Relaxed structures from a DFT study of interstitial Ru in HfO2 (P21/c)

They can include metastable forms and reference structures, such as a clean host or a free molecule. Learned potentials proposed many of the starting structures, and made any amorphous part.

A periodic cell (Hf24O48Ru, charge +1, net moment 1 μB), relaxed in HSE06:
73
Lattice="5.9776 -5.1817 -5.2301 5.9776 5.1817 -5.2301 3.3847 0 10.4407" pbc="T T T"
O 8.441 0.841 -7.02
Hf 10.147 -0.22 -6.709
Hf 7.276 -2.783 -6.297
Hf 7.285 2.361 -6.341
O 9.01 -1.745 -6.009
O 10.854 1.249 -5.312
O 6.232 -1.248 -5.158
O 11.341 -1.255 -5.106
O 6.195 3.914 -5.096
O 8.078 1.746 -4.458
O 7.985 -3.405 -4.338
Hf 9.816 2.782 -4.171
Hf 9.803 -2.362 -4.127
Hf 6.944 0.219 -3.763
Hf 12.01 0.211 -3.699
Hf 6.675 -4.986 -3.549
O 8.651 -0.836 -3.452
O 5.375 1.336 -2.783
O 5.213 -3.812 -2.661
O 10.433 1.342 -2.733
O 5.897 -1.373 -2.581
O 10.918 -1.343 -2.509
O 5.735 3.841 -2.459
O 2.615 0.933 -1.858
O 7.581 -4.35 -1.773
O 7.617 0.85 -1.821
O 12.73 0.857 -1.805
Hf 4.435 -0.201 -1.694
Hf 9.345 -0.213 -1.53
Hf 14.451 -0.21 -1.531
Hf 6.462 -2.803 -1.067
Hf 6.484 2.383 -1.082
O 3.119 -1.765 -0.893
O 8.2 -1.75 -0.829
O 8.184 3.457 -0.816
O 4.909 1.264 -0.142
O 9.986 1.256 -0.131
Ru 2.575 0.009 -0.004
O 5.428 -1.268 0.057
O 10.486 -1.258 0.101
O 7.194 -3.452 0.819
O 7.193 1.735 0.801
O 12.277 1.742 0.795
Hf 8.919 -2.38 1.08
Hf 8.916 2.808 1.076
Hf 6.02 0.207 1.502
Hf 11.126 0.212 1.5
O 2.523 -0.927 1.843
O 7.744 -0.858 1.773
O 12.85 -0.857 1.796
O 7.756 4.319 1.804
O 9.584 -3.859 2.517
O 4.423 1.324 2.482
O 9.554 1.341 2.479
O 4.912 -1.325 2.683
O 10.04 -1.344 2.704
O 10.071 3.856 2.722
O 6.74 0.861 3.394
Hf 3.366 -0.208 3.697
Hf 8.464 -0.213 3.669
Hf 5.576 -2.805 4.121
Hf 5.578 2.37 4.123
O 7.299 -1.73 4.382
O 7.298 3.446 4.4
O 9.069 -3.917 5.141
O 4.009 1.246 5.112
O 9.133 1.254 5.076
O 4.506 -1.249 5.32
O 6.313 1.716 6.011
Hf 8.036 -2.383 6.265
Hf 8.009 2.797 6.284
Hf 5.149 0.206 6.734
O 6.91 -0.842 6.979

A periodic cell (Hf24O48Ru), relaxed in HSE06:
73
Lattice="5.9776 -5.1817 -5.2301 5.9776 5.1817 -5.2301 3.3847 0 10.4407" pbc="T T T"
O 8.45 0.861 -7.01
Hf 10.16 -0.22 -6.716
Hf 7.275 -2.816 -6.273
Hf 7.293 2.391 -6.31
O 9.012 -1.752 -6.022
O 10.848 1.259 -5.325
O 6.22 -1.25 -5.156
O 11.343 -1.247 -5.12
O 6.076 3.853 -5.086
O 8.076 1.764 -4.444
O 7.908 -3.297 -4.274
Hf 9.776 -2.406 -4.161
Hf 6.948 0.213 -3.765
Hf 11.996 0.205 -3.708
Hf 6.691 -5.03 -3.634
O 8.674 -0.815 -3.469
O 5.379 1.322 -2.793
O 5.217 -3.829 -2.679
O 10.436 1.35 -2.74
O 5.895 -1.373 -2.573
O 10.914 -1.35 -2.519
O 5.733 3.828 -2.468
O 2.636 0.964 -1.866
O 7.574 -4.375 -1.786
O 7.635 0.851 -1.832
O 12.721 0.855 -1.811
Hf 4.423 -0.192 -1.661
Hf 9.353 -0.221 -1.543
Hf 14.433 -0.228 -1.521
Hf 6.471 -2.825 -1.095
Hf 6.515 2.391 -1.102
O 8.206 -1.76 -0.844
O 3.091 -1.7 -0.845
O 8.216 3.457 -0.808
O 5.038 1.282 -0.169
O 9.993 1.251 -0.133
O 5.448 -1.278 0.057
O 10.48 -1.263 0.104
Ru 2.631 0.146 0.057
O 7.193 -3.463 0.808
O 7.238 1.736 0.809
O 12.273 1.739 0.8
Hf 3.848 -2.367 1.057
Hf 8.919 -2.389 1.079
Hf 8.93 2.808 1.086
Hf 6.036 0.216 1.486
Hf 11.119 0.213 1.511
O 7.748 -0.866 1.768
O 12.83 -0.868 1.804
O 7.751 4.316 1.8
O 2.539 -0.917 1.852
O 9.576 -3.87 2.521
O 4.441 1.325 2.484
O 9.564 1.342 2.486
O 10.038 -1.354 2.709
O 4.921 -1.322 2.683
O 10.061 3.855 2.732
O 6.75 0.861 3.385
Hf 3.365 -0.202 3.692
Hf 8.471 -0.219 3.671
Hf 5.577 -2.806 4.123
Hf 5.562 2.359 4.111
O 7.295 -1.728 4.387
O 7.248 3.444 4.393
O 9.017 -3.925 5.13
O 3.989 1.244 5.114
O 9.139 1.241 5.073
O 4.524 -1.247 5.329
O 6.295 1.683 5.988
Hf 8.04 -2.388 6.279
Hf 7.974 2.773 6.3
Hf 5.147 0.199 6.752
O 6.899 -0.861 7.005

A periodic cell (Hf24O48Ru, charge -1, net moment 1 μB), relaxed in HSE06:
73
Lattice="5.9776 -5.1817 -5.2301 5.9776 5.1817 -5.2301 3.3847 0 10.4407" pbc="T T T"
O 8.491 0.846 -7.042
Hf 10.25 -0.273 -6.795
Hf 7.318 -2.841 -6.333
Hf 7.304 2.367 -6.313
O 9.106 -1.879 -6.192
O 10.845 1.273 -5.391
O 11.578 -1.358 -5.232
O 6.209 3.955 -5.174
O 6.202 -1.288 -5.125
O 8.068 -3.48 -4.49
Ru 9.266 0.315 -4.37
O 7.822 1.991 -4.293
Hf 9.838 -2.338 -4.241
Hf 11.948 0.139 -3.737
Hf 6.791 0.172 -3.671
O 8.385 -1.164 -3.284
O 5.322 -3.863 -2.758
O 5.259 1.324 -2.721
O 10.431 1.392 -2.731
O 5.841 3.816 -2.586
O 5.74 -1.356 -2.484
O 10.949 -1.361 -2.472
O 7.617 -4.308 -1.827
O 2.464 0.788 -1.813
O 7.618 0.784 -1.815
O 12.723 0.84 -1.835
Hf 9.337 -0.282 -1.553
Hf 14.44 -0.233 -1.573
Hf 4.214 -0.218 -1.522
Hf 6.447 -2.823 -1.082
Hf 6.489 2.351 -1.149
O 8.249 3.397 -0.891
O 3.061 -1.751 -0.811
O 8.146 -1.733 -0.754
O 4.91 1.232 -0.133
O 10 1.207 -0.133
O 10.467 -1.295 0.109
O 5.363 -1.248 0.119
O 7.175 -3.499 0.791
O 7.235 1.675 0.761
O 12.288 1.708 0.784
Hf 8.883 -2.404 1.088
Hf 3.774 -2.273 1.109
Hf 8.923 2.774 1.05
Hf 0.902 0.238 1.484
Hf 6.026 0.23 1.513
Hf 11.125 0.187 1.508
O 7.723 -0.901 1.814
O 12.858 -0.878 1.75
O 2.662 -0.755 1.778
O 7.74 4.262 1.778
O 9.554 -3.875 2.477
O 9.559 1.307 2.476
O 4.48 1.351 2.49
O 10.047 -1.356 2.711
O 4.935 -1.308 2.726
O 10.052 3.81 2.699
O 6.774 0.858 3.405
Hf 3.368 -0.192 3.687
Hf 8.478 -0.242 3.683
Hf 5.579 -2.827 4.12
Hf 5.588 2.35 4.134
O 7.29 -1.745 4.397
O 7.306 3.432 4.394
O 9.103 -3.93 5.077
O 4.011 1.238 5.106
O 9.1 1.227 5.077
O 4.516 -1.275 5.327
O 6.326 1.706 6.032
Hf 8.028 -2.404 6.29
Hf 8.063 2.798 6.272
Hf 5.154 0.187 6.731
O 6.872 -0.881 7.001

A periodic cell (Hf24O48Ru, charge -2), relaxed in HSE06:
73
Lattice="5.9776 -5.1817 -5.2301 5.9776 5.1817 -5.2301 3.3847 0 10.4407" pbc="T T T"
O 8.494 0.894 -7.113
Hf 10.172 -0.288 -6.757
Hf 7.322 -2.853 -6.345
O 9.162 -2.014 -6.294
Hf 7.312 2.363 -6.308
O 10.826 1.279 -5.36
O 11.586 -1.358 -5.22
O 6.208 3.946 -5.163
O 6.197 -1.313 -5.137
O 8.056 -3.476 -4.493
Ru 9.228 0.31 -4.378
Hf 9.824 -2.313 -4.277
O 7.833 1.99 -4.297
Hf 9.762 2.87 -4.094
Hf 6.807 0.158 -3.704
Hf 11.916 0.155 -3.716
O 8.384 -1.166 -3.284
O 5.319 -3.865 -2.74
O 5.251 1.322 -2.723
O 10.538 1.475 -2.627
O 5.828 3.822 -2.577
O 5.741 -1.363 -2.482
O 10.971 -1.355 -2.47
O 7.621 -4.301 -1.829
O 2.437 0.729 -1.799
O 7.619 0.803 -1.828
O 12.756 0.845 -1.815
Hf 9.346 -0.243 -1.603
Hf 14.436 -0.24 -1.571
Hf 4.218 -0.229 -1.521
Hf 6.472 2.353 -1.156
Hf 6.445 -2.822 -1.073
O 8.245 3.4 -0.891
O 3.073 -1.763 -0.804
O 8.147 -1.72 -0.766
O 4.915 1.215 -0.132
O 9.995 1.216 -0.113
O 5.369 -1.26 0.127
O 10.471 -1.296 0.094
O 7.179 -3.498 0.788
O 7.229 1.677 0.759
O 12.307 1.702 0.778
Hf 8.881 -2.391 1.071
Hf 8.909 2.776 1.053
Hf 0.893 0.232 1.497
Hf 6.014 0.232 1.514
Hf 11.115 0.197 1.488
O 12.842 -0.876 1.737
O 7.721 -0.897 1.811
O 2.656 -0.766 1.782
O 7.735 4.268 1.78
O 9.559 -3.87 2.472
O 9.542 1.306 2.476
O 4.475 1.372 2.484
O 10.053 -1.351 2.705
O 4.939 -1.265 2.737
O 10.05 3.8 2.7
O 6.773 0.863 3.405
Hf 3.364 -0.188 3.684
Hf 8.484 -0.236 3.677
Hf 5.581 2.355 4.132
Hf 5.599 -2.799 4.152
O 7.305 -1.728 4.398
O 7.31 3.42 4.397
O 9.105 -3.944 5.083
O 4.008 1.24 5.103
O 9.096 1.225 5.074
O 4.51 -1.271 5.334
O 6.318 1.702 6.04
Hf 8.043 -2.411 6.297
Hf 8.057 2.799 6.292
Hf 5.154 0.182 6.734
O 6.873 -0.891 6.999

A periodic cell (Hf24O48Ru, charge +6), relaxed in DD-RSH-CAM:
73
Lattice="5.9776 -5.1817 -5.2301 5.9776 5.1817 -5.2301 3.3847 0 10.4407" pbc="T T T"
O 8.407 0.84 -6.986
Hf 10.062 -0.276 -6.705
O 8.946 -1.852 -6.031
O 10.887 1.169 -5.309
O 6.724 4.265 -5.261
O 11.28 -1.381 -5.169
O 6.174 -1.177 -5.172
O 8.114 1.845 -4.45
O 7.971 -3.561 -4.389
Hf 9.948 2.594 -4.161
Hf 9.796 -2.37 -4.097
Hf 6.999 0.269 -3.776
Hf 12.029 0.131 -3.71
Hf 6.447 -4.853 -3.54
O 8.653 -0.848 -3.495
O 5.34 1.315 -2.676
O 10.471 1.281 -2.727
O 5.105 -3.769 -2.618
O 5.979 -1.42 -2.633
O 5.743 3.86 -2.575
O 10.928 -1.348 -2.51
O 7.594 -4.383 -1.931
O 7.621 0.845 -1.867
O 12.757 0.883 -1.863
Hf 4.636 -0.337 -1.711
Hf 14.442 -0.161 -1.6
O 2.338 0.718 -1.581
Hf 9.342 -0.222 -1.529
Hf 6.567 2.459 -1.168
Hf 6.539 -2.855 -1.044
O 3.112 -1.628 -0.862
O 8.198 3.474 -0.928
O 8.218 -1.767 -0.824
O 9.955 1.253 -0.142
O 5.463 -1.362 0.037
Ru 2.553 -0.004 -0.01
O 4.358 0.909 0.01
O 10.49 -1.26 0.102
O 7.011 1.705 0.677
O 7.254 -3.553 0.758
O 12.228 1.76 0.783
Hf 8.868 2.741 1.044
Hf 8.902 -2.368 1.073
Hf 11.103 0.215 1.489
O 2.767 -0.726 1.561
Hf 6.004 0.154 1.56
O 7.688 -0.891 1.822
O 12.824 -0.852 1.827
O 7.734 4.246 1.808
O 9.636 -3.845 2.514
O 4.426 1.343 2.535
O 9.518 1.341 2.469
O 4.831 -1.344 2.676
O 9.974 -1.288 2.686
O 10.041 3.831 2.654
O 6.734 0.928 3.381
Hf 3.418 -0.129 3.738
Hf 8.416 -0.138 3.669
Hf 5.565 -2.821 4.117
Hf 10.497 -2.601 4.12
Hf 5.6 2.433 4.146
Hf 10.649 2.363 4.056
O 7.213 -1.636 4.432
O 7.456 3.47 4.513
O 4.052 1.255 5.112
O 9.165 1.374 5.128
O 9.004 -3.827 5.153
O 4.438 -1.262 5.308
O 6.27 1.701 6.118
Hf 7.928 -2.333 6.235
Hf 7.901 2.716 6.358
Hf 5.072 0.122 6.682
O 6.873 -0.806 7.121

A periodic cell (Hf24O48Ru, charge +4, net moment 2 μB), relaxed in DD-RSH-CAM:
73
Lattice="5.9776 -5.1817 -5.2301 5.9776 5.1817 -5.2301 3.3847 0 10.4407" pbc="T T T"
O 8.429 0.855 -7.024
Hf 10.092 -0.248 -6.715
O 8.959 -1.778 -6.017
O 10.863 1.194 -5.308
O 11.291 -1.358 -5.153
O 6.197 -1.201 -5.173
O 6.668 4.206 -5.245
O 8.102 1.771 -4.464
O 7.973 -3.503 -4.393
Hf 9.78 -2.37 -4.105
Hf 9.885 2.658 -4.146
Hf 6.969 0.241 -3.766
Hf 12.013 0.155 -3.707
Hf 6.575 -4.895 -3.516
O 8.631 -0.862 -3.457
O 5.345 1.32 -2.705
O 10.449 1.297 -2.724
O 5.167 -3.794 -2.643
O 5.916 -1.395 -2.608
O 10.921 -1.345 -2.508
O 5.738 3.854 -2.546
O 7.617 0.85 -1.853
O 7.586 -4.361 -1.83
O 12.74 0.857 -1.842
Hf 4.508 -0.293 -1.735
O 2.434 0.798 -1.706
Hf 14.459 -0.166 -1.587
Hf 9.338 -0.224 -1.528
Hf 6.537 2.433 -1.142
Hf 6.484 -2.823 -1.044
O 3.11 -1.686 -0.858
O 8.181 3.452 -0.903
O 8.193 -1.755 -0.819
O 9.959 1.252 -0.134
Ru 2.552 -0.004 -0.01
O 4.413 0.968 -0.006
O 5.426 -1.326 0.052
O 10.487 -1.259 0.094
O 7.029 1.716 0.706
O 7.207 -3.498 0.794
O 12.252 1.748 0.779
Hf 8.895 -2.368 1.068
Hf 8.878 2.764 1.05
Hf 5.986 0.159 1.546
Hf 11.108 0.217 1.488
O 2.67 -0.805 1.685
O 7.706 -0.864 1.801
O 12.829 -0.857 1.812
O 7.731 4.271 1.796
O 9.59 -3.84 2.497
O 4.432 1.346 2.536
O 9.524 1.338 2.468
O 4.878 -1.349 2.693
O 9.997 -1.304 2.683
O 10.036 3.829 2.653
O 6.736 0.903 3.394
Hf 3.402 -0.157 3.711
Hf 8.433 -0.162 3.666
Hf 5.573 -2.82 4.122
Hf 10.56 -2.665 4.106
Hf 5.589 2.411 4.14
Hf 10.665 2.363 4.065
O 7.26 -1.691 4.395
O 7.438 3.459 4.483
O 9.042 -3.863 5.138
O 4.045 1.256 5.112
O 9.154 1.351 5.112
O 4.445 -1.263 5.308
O 6.287 1.722 6.093
Hf 7.983 -2.366 6.234
Hf 7.931 2.741 6.332
Hf 5.088 0.15 6.708
O 6.881 -0.828 7.019

A periodic cell (Hf24O48Ru, charge +3, net moment 1 μB), relaxed in DD-RSH-CAM:
73
Lattice="5.9776 -5.1817 -5.2301 5.9776 5.1817 -5.2301 3.3847 0 10.4407" pbc="T T T"
O 8.434 0.854 -7.036
Hf 10.106 -0.236 -6.717
Hf 7.282 2.362 -6.371
O 8.966 -1.756 -6.011
O 10.855 1.208 -5.307
O 6.205 -1.216 -5.174
O 6.603 4.154 -5.228
O 11.298 -1.339 -5.142
O 8.094 1.749 -4.47
O 7.979 -3.475 -4.384
Hf 9.778 -2.37 -4.11
Hf 9.85 2.704 -4.147
Hf 6.954 0.229 -3.764
Hf 12.006 0.173 -3.705
Hf 6.637 -4.93 -3.514
O 8.626 -0.861 -3.445
O 5.354 1.325 -2.726
O 10.441 1.315 -2.728
O 5.194 -3.806 -2.65
O 5.889 -1.382 -2.601
O 10.918 -1.342 -2.507
O 5.728 3.85 -2.525
O 7.586 -4.346 -1.794
O 2.519 0.844 -1.785
O 7.614 0.853 -1.845
O 12.735 0.852 -1.834
Hf 4.446 -0.258 -1.737
Hf 14.466 -0.171 -1.578
Hf 9.335 -0.221 -1.529
Hf 6.514 2.417 -1.126
Hf 6.461 -2.808 -1.048
O 3.104 -1.714 -0.867
O 8.164 3.446 -0.877
O 8.184 -1.746 -0.816
O 9.962 1.253 -0.134
Ru 2.552 -0.004 -0.01
O 4.479 1.02 -0.023
O 5.412 -1.313 0.057
O 10.484 -1.26 0.093
O 7.046 1.719 0.725
O 7.196 -3.481 0.804
O 12.261 1.739 0.776
Hf 8.893 -2.37 1.067
Hf 8.878 2.773 1.055
Hf 5.979 0.164 1.537
Hf 11.111 0.214 1.488
O 2.586 -0.851 1.764
O 7.711 -0.859 1.794
O 12.832 -0.86 1.804
O 7.731 4.281 1.796
O 9.585 -3.849 2.499
O 4.426 1.341 2.534
O 9.527 1.335 2.466
O 4.883 -1.34 2.691
O 10.004 -1.322 2.687
O 10.042 3.833 2.656
O 6.736 0.893 3.394
Hf 3.385 -0.173 3.707
Hf 8.439 -0.18 3.665
Hf 5.574 -2.818 4.122
Hf 10.596 -2.711 4.106
Hf 5.59 2.402 4.135
O 7.271 -1.707 4.386
O 7.422 3.455 4.464
O 9.055 -3.876 5.133
O 4.043 1.256 5.114
O 9.147 1.332 5.101
O 4.447 -1.263 5.306
O 6.304 1.729 6.067
Hf 8.006 -2.381 6.238
Hf 7.954 2.757 6.315
Hf 5.105 0.166 6.713
O 6.882 -0.843 6.984

A periodic cell (Hf24O48Ru, charge +2), relaxed in DD-RSH-CAM:
73
Lattice="5.9776 -5.1817 -5.2301 5.9776 5.1817 -5.2301 3.3847 0 10.4407" pbc="T T T"
O 8.53 0.976 -7.193
Hf 10.226 -0.168 -6.982
Hf 7.312 2.362 -6.365
Hf 7.308 -2.779 -6.318
O 8.934 -1.445 -5.89
O 10.809 1.324 -5.515
O 6.181 -1.276 -5.098
O 6.228 3.899 -5.119
O 11.213 -1.187 -5.03
O 8.119 -3.551 -4.521
Ru 9.565 0.068 -4.535
O 8.136 1.544 -4.467
Hf 9.803 -2.538 -4.096
Hf 6.776 0.157 -3.669
Hf 12.123 0.173 -3.664
O 8.45 -1.081 -3.305
O 10.336 1.201 -2.957
O 5.362 -3.872 -2.826
O 5.303 1.302 -2.742
O 10.866 -1.404 -2.451
O 5.742 -1.346 -2.487
O 5.787 3.81 -2.524
O 7.654 -4.276 -1.876
O 7.638 0.876 -1.861
O 2.552 0.98 -1.87
O 12.724 0.867 -1.832
Hf 9.332 -0.287 -1.486
Hf 4.182 -0.208 -1.53
Hf 14.485 -0.234 -1.511
Hf 6.469 -2.813 -1.123
Hf 6.477 2.336 -1.119
O 8.108 3.5 -0.761
O 8.118 -1.698 -0.746
O 2.974 -1.648 -0.737
O 10.005 1.244 -0.187
O 4.885 1.289 -0.134
O 10.437 -1.287 0.12
O 5.341 -1.231 0.107
O 12.315 1.68 0.736
O 7.181 -3.505 0.753
O 7.201 1.686 0.755
Hf 8.908 -2.409 1.094
Hf 3.812 -2.281 1.066
Hf 8.916 2.78 1.067
Hf 0.933 0.197 1.478
Hf 6.07 0.186 1.52
Hf 11.096 0.207 1.47
O 7.722 -0.93 1.84
O 12.793 -0.94 1.755
O 2.585 -0.933 1.86
O 7.761 4.248 1.856
O 9.562 -3.867 2.487
O 4.478 1.241 2.503
O 9.552 1.311 2.458
O 4.906 -1.403 2.719
O 10.038 -1.331 2.722
O 10.051 3.835 2.722
O 6.789 0.871 3.374
Hf 3.352 -0.235 3.714
Hf 8.479 -0.221 3.689
Hf 5.602 2.338 4.141
Hf 5.62 -2.791 4.152
O 7.277 -1.699 4.438
O 7.3 3.457 4.42
O 9.164 -3.919 5.063
O 4.016 1.24 5.108
O 9.168 1.252 5.092
O 4.483 -1.282 5.331
O 6.355 1.657 5.975
Hf 8.013 -2.385 6.294
Hf 8.041 2.766 6.264
Hf 5.146 0.21 6.74
O 6.828 -0.914 7.068

A periodic cell (Hf24O48Ru, charge +1, net moment 1 μB), relaxed in DD-RSH-CAM:
73
Lattice="5.9776 -5.1817 -5.2301 5.9776 5.1817 -5.2301 3.3847 0 10.4407" pbc="T T T"
O 8.448 0.847 -7.033
Hf 10.145 -0.218 -6.712
Hf 7.278 -2.772 -6.299
Hf 7.289 2.358 -6.341
O 9.005 -1.733 -5.999
O 10.864 1.249 -5.316
O 6.222 -1.249 -5.154
O 11.331 -1.256 -5.103
O 6.186 3.913 -5.094
O 8.083 1.734 -4.469
O 7.99 -3.407 -4.351
Hf 9.813 2.772 -4.17
Hf 9.799 -2.359 -4.127
Hf 6.946 0.216 -3.759
Hf 12.014 0.208 -3.699
Hf 6.683 -4.989 -3.552
O 8.645 -0.843 -3.439
O 5.379 1.331 -2.782
O 5.226 -3.816 -2.667
O 10.444 1.339 -2.736
O 5.884 -1.369 -2.575
O 10.909 -1.341 -2.504
O 5.731 3.846 -2.459
O 2.61 0.933 -1.851
O 7.587 -4.339 -1.789
O 7.622 0.86 -1.832
O 12.736 0.867 -1.818
Hf 4.427 -0.198 -1.691
Hf 9.34 -0.21 -1.53
Hf 14.446 -0.208 -1.531
Hf 6.466 -2.801 -1.066
Hf 6.487 2.387 -1.082
O 3.115 -1.765 -0.88
O 8.192 -1.739 -0.816
O 8.179 3.468 -0.806
O 4.919 1.266 -0.143
O 9.996 1.258 -0.134
Ru 2.574 0.008 -0.005
O 5.418 -1.272 0.061
O 10.475 -1.26 0.105
O 7.201 -3.463 0.807
O 7.2 1.726 0.787
O 12.283 1.732 0.782
Hf 8.915 -2.383 1.079
Hf 8.912 2.805 1.074
Hf 6.025 0.206 1.502
Hf 11.131 0.209 1.5
O 2.528 -0.927 1.836
O 7.737 -0.868 1.786
O 12.845 -0.867 1.806
O 7.751 4.309 1.816
O 9.592 -3.86 2.517
O 4.434 1.325 2.477
O 9.563 1.339 2.474
O 4.903 -1.324 2.683
O 10.028 -1.341 2.706
O 10.06 3.856 2.727
O 6.746 0.871 3.382
Hf 3.363 -0.206 3.691
Hf 8.459 -0.21 3.669
Hf 5.58 -2.802 4.122
Hf 5.582 2.372 4.125
O 7.293 -1.719 4.395
O 7.291 3.455 4.413
O 9.08 -3.913 5.138
O 4.019 1.245 5.109
O 9.143 1.255 5.073
O 4.497 -1.248 5.323
O 6.319 1.705 6.002
Hf 8.032 -2.386 6.264
Hf 8.006 2.793 6.284
Hf 5.152 0.204 6.74
O 6.904 -0.852 6.995

A periodic cell (Hf24O48Ru), relaxed in DD-RSH-CAM:
73
Lattice="5.9776 -5.1817 -5.2301 5.9776 5.1817 -5.2301 3.3847 0 10.4407" pbc="T T T"
O 8.456 0.864 -7.023
Hf 10.16 -0.218 -6.717
Hf 7.275 -2.807 -6.278
Hf 7.296 2.388 -6.31
O 9.009 -1.745 -6.013
O 10.86 1.26 -5.329
O 6.212 -1.253 -5.151
O 11.334 -1.246 -5.116
O 6.069 3.856 -5.084
O 8.08 1.753 -4.454
O 7.927 -3.311 -4.297
Hf 9.777 -2.397 -4.158
Hf 9.823 2.807 -4.175
Hf 6.944 0.213 -3.763
Hf 11.999 0.204 -3.707
Hf 6.697 -5.029 -3.636
O 8.662 -0.824 -3.455
O 5.379 1.32 -2.792
O 5.23 -3.833 -2.684
O 10.446 1.348 -2.741
O 5.882 -1.368 -2.568
O 10.904 -1.345 -2.512
O 5.731 3.833 -2.467
O 2.626 0.959 -1.861
O 7.583 -4.361 -1.804
O 7.641 0.864 -1.844
O 12.73 0.868 -1.823
Hf 4.416 -0.189 -1.65
Hf 9.35 -0.218 -1.542
Hf 14.428 -0.227 -1.519
Hf 6.471 -2.821 -1.094
Hf 6.513 2.394 -1.101
O 3.094 -1.718 -0.845
O 8.196 -1.747 -0.831
O 8.206 3.47 -0.797
O 5.045 1.288 -0.169
O 10.004 1.254 -0.137
Ru 2.614 0.114 0.046
O 5.439 -1.28 0.063
O 10.469 -1.263 0.109
O 7.201 -3.474 0.794
O 7.25 1.725 0.793
O 12.281 1.728 0.787
Hf 8.915 -2.39 1.077
Hf 8.928 2.809 1.085
Hf 6.04 0.219 1.485
Hf 11.123 0.21 1.511
O 7.74 -0.875 1.782
O 12.825 -0.881 1.818
O 7.743 4.306 1.816
O 2.543 -0.92 1.851
O 9.587 -3.873 2.517
O 4.45 1.324 2.479
O 9.574 1.339 2.479
O 10.028 -1.351 2.712
O 4.911 -1.319 2.686
O 10.05 3.856 2.736
O 6.757 0.873 3.372
Hf 3.361 -0.199 3.693
Hf 8.469 -0.214 3.671
Hf 5.582 -2.802 4.123
Hf 5.565 2.363 4.112
O 7.289 -1.714 4.403
O 7.238 3.455 4.41
O 9.032 -3.918 5.127
O 9.146 1.241 5.071
O 4 1.25 5.109
O 4.515 -1.251 5.331
O 6.303 1.674 5.981
Hf 8.035 -2.389 6.28
Hf 7.977 2.773 6.299
Hf 5.149 0.194 6.749
O 6.892 -0.868 7.023

A periodic cell (Hf24O48Ru, charge -1, net moment 1 μB), relaxed in DD-RSH-CAM:
73
Lattice="5.9776 -5.1817 -5.2301 5.9776 5.1817 -5.2301 3.3847 0 10.4407" pbc="T T T"
O 8.496 0.853 -7.05
Hf 10.248 -0.271 -6.796
Hf 7.322 -2.84 -6.332
Hf 7.308 2.372 -6.314
O 9.1 -1.868 -6.178
O 10.851 1.271 -5.394
O 11.571 -1.367 -5.232
O 6.199 3.953 -5.171
O 6.194 -1.286 -5.12
O 8.072 -3.487 -4.5
Ru 9.271 0.309 -4.373
O 7.829 1.981 -4.307
Hf 9.835 -2.341 -4.238
Hf 11.947 0.136 -3.739
Hf 6.794 0.171 -3.668
O 8.391 -1.156 -3.282
O 5.331 -3.865 -2.764
O 5.27 1.323 -2.724
O 10.439 1.392 -2.733
O 5.832 3.816 -2.584
O 5.733 -1.352 -2.483
O 10.939 -1.359 -2.464
O 7.622 -4.299 -1.838
O 2.472 0.799 -1.827
O 7.623 0.795 -1.827
O 12.728 0.848 -1.848
Hf 9.331 -0.279 -1.55
Hf 14.436 -0.231 -1.574
Hf 4.211 -0.215 -1.523
Hf 6.449 -2.821 -1.083
Hf 6.493 2.354 -1.145
O 8.243 3.406 -0.878
O 3.056 -1.739 -0.8
O 8.14 -1.723 -0.744
O 4.919 1.232 -0.137
O 10.01 1.209 -0.134
O 10.457 -1.297 0.114
O 5.353 -1.25 0.123
O 7.18 -3.509 0.777
O 7.241 1.665 0.751
O 12.294 1.698 0.771
Hf 8.878 -2.407 1.086
Hf 3.77 -2.275 1.11
Hf 8.918 2.772 1.051
Hf 0.907 0.236 1.485
Hf 6.03 0.227 1.513
Hf 11.129 0.185 1.51
O 7.717 -0.911 1.825
O 12.852 -0.888 1.764
O 2.656 -0.766 1.79
O 7.733 4.253 1.79
O 9.563 -3.877 2.474
O 4.491 1.347 2.489
O 9.569 1.305 2.473
O 10.036 -1.355 2.714
O 4.924 -1.306 2.729
O 10.042 3.813 2.702
O 6.78 0.867 3.394
Hf 3.364 -0.189 3.687
Hf 8.473 -0.24 3.682
Hf 5.582 -2.826 4.119
Hf 5.592 2.352 4.134
O 7.283 -1.736 4.409
O 7.299 3.441 4.406
O 9.113 -3.929 5.074
O 4.021 1.239 5.103
O 9.109 1.228 5.074
O 4.506 -1.278 5.331
O 6.332 1.696 6.019
Hf 8.024 -2.407 6.288
Hf 8.059 2.796 6.271
Hf 5.157 0.184 6.731
O 6.867 -0.89 7.013
